Computed properties of MoZrN2 (Pnnm)

MoZrN2 was derived from MoRuN2 (Cmc21; itself made from MoN by substitution) by rearranging the Mo and Ru atoms into a pattern of space group Pnnm, then replacing Ru by Zr.

Method
PBE: plane-wave DFT (GPAW), gave the structure
PET-MAD-S 1.6: machine-learned potential, relaxed for itself

Computing times, on virtual CPUs of a shared server
Method | k-points | One run
PBE (GPAW) | 7×6×12 | 4.6 min on 8 CPUs
r2SCAN (VASP) | 7×6×12 | not given
PET-MAD-S 1.6 | n/a | under 1 s on 1 CPU
One run is the wall time to compute the 8-atom cell from scratch, at fixed geometry with those k-points, plus any analysis of its bands, orbitals and charges, which differs between methods.

A machine-learned potential finds that this structure, once disturbed, distorts and gains at least 6 meV per atom. The density of states is a broadened average over interpolated bands, and can be 20% or more from the value at the Fermi level itself.

Structure
{"space_group": "Pnnm (No. 58)", "abc_angstrom": [5.11, 5.797, 3.016], "angles": [90, 90, 90], "sites": [["N", "4g", 0.6607, 0.2528, 0], ["Mo", "2a", 0, 0, 0], ["Zr", "2c", 0, 0.5, 0]]}

Properties
Method | Formation energy (eV/atom) | Volume per atom (Å³) | Bulk modulus (GPa) | Density of states at E_F (states/eV per atom)
PBE | −0.896 | 11.17 | n/a | 0.47
PET-MAD-S 1.6 | −1.090 | 11.22 | 280 | n/a

It has no band gap in PBE, and the states at the Fermi level are mainly Mo d. Local-orbital PBE in the program CP2K has no result, as it failed a test of convergence.

Stability
At 0 K, PET-MAD-S 1.6 finds it unstable, with imaginary vibration in a supercell of 32 atoms (down to 187i cm⁻¹).